Relaxed structures: GaAl3P3As

In GaAl3P3As, every Ga atom was replaced by B or In. Each began in the structure of GaAl3P3As, and the atoms and the lattice relaxed within its symmetry.

GaAl3P3As (P3m1), relaxed in r2SCAN:
{"group": "P3m1", "cell": {"a": 3.895, "c": 12.822}, "sites": [["Al", "1a", 0, 0, 0.2449], ["Al", "1c", "2/3", "1/3", 0.5053], ["Al", "1c", "2/3", "1/3", 0.9983], ["As", "1a", 0, 0, 0.4366], ["Ga", "1a", 0, 0, 0.7524], ["P", "1a", 0, 0, 0.9376], ["P", "1c", "2/3", "1/3", 0.1841], ["P", "1c", "2/3", "1/3", 0.6908]]}

GaAl3P3As (P3m1), relaxed in r2SCAN+D3(BJ):
{"group": "P3m1", "cell": {"a": 3.878, "c": 12.768}, "sites": [["Al", "1a", 0, 0, 0.2449], ["Al", "1c", "2/3", "1/3", 0.5054], ["Al", "1c", "2/3", "1/3", 0.9983], ["As", "1a", 0, 0, 0.4365], ["Ga", "1a", 0, 0, 0.7524], ["P", "1a", 0, 0, 0.9376], ["P", "1c", "2/3", "1/3", 0.1841], ["P", "1c", "2/3", "1/3", 0.6909]]}

BAl3P3As (P3m1), relaxed in r2SCAN:
{"group": "P3m1", "cell": {"a": 3.74, "c": 12.516}, "sites": [["Al", "1a", 0, 0, 0.2453], ["Al", "1c", "2/3", "1/3", 0.5173], ["Al", "1c", "2/3", "1/3", 0.9877], ["As", "1a", 0, 0, 0.4398], ["B", "1a", 0, 0, 0.7585], ["P", "1a", 0, 0, 0.9176], ["P", "1c", "2/3", "1/3", 0.1763], ["P", "1c", "2/3", "1/3", 0.7076]]}

InAl3P3As (P3m1), held on the lattice of GaAl3P3As, relaxed in r2SCAN:
{"group": "P3m1", "cell": {"a": 3.895, "c": 12.822}, "sites": [["Al", "1a", 0, 0, 0.2448], ["Al", "1c", "2/3", "1/3", 0.0057], ["Al", "1c", "2/3", "1/3", 0.4972], ["As", "1a", 0, 0, 0.4328], ["In", "1a", 0, 0, 0.7542], ["P", "1a", 0, 0, 0.9494], ["P", "1c", "2/3", "1/3", 0.1881], ["P", "1c", "2/3", "1/3", 0.6778]]}

InAl3P3As (P3m1), held on the lattice of GaAl3P3As, relaxed in r2SCAN+D3(BJ):
{"group": "P3m1", "cell": {"a": 3.878, "c": 12.768}, "sites": [["Al", "1a", 0, 0, 0.2447], ["Al", "1c", "2/3", "1/3", 0.0057], ["Al", "1c", "2/3", "1/3", 0.4971], ["As", "1a", 0, 0, 0.4327], ["In", "1a", 0, 0, 0.7545], ["P", "1a", 0, 0, 0.9495], ["P", "1c", "2/3", "1/3", 0.1881], ["P", "1c", "2/3", "1/3", 0.6777]]}
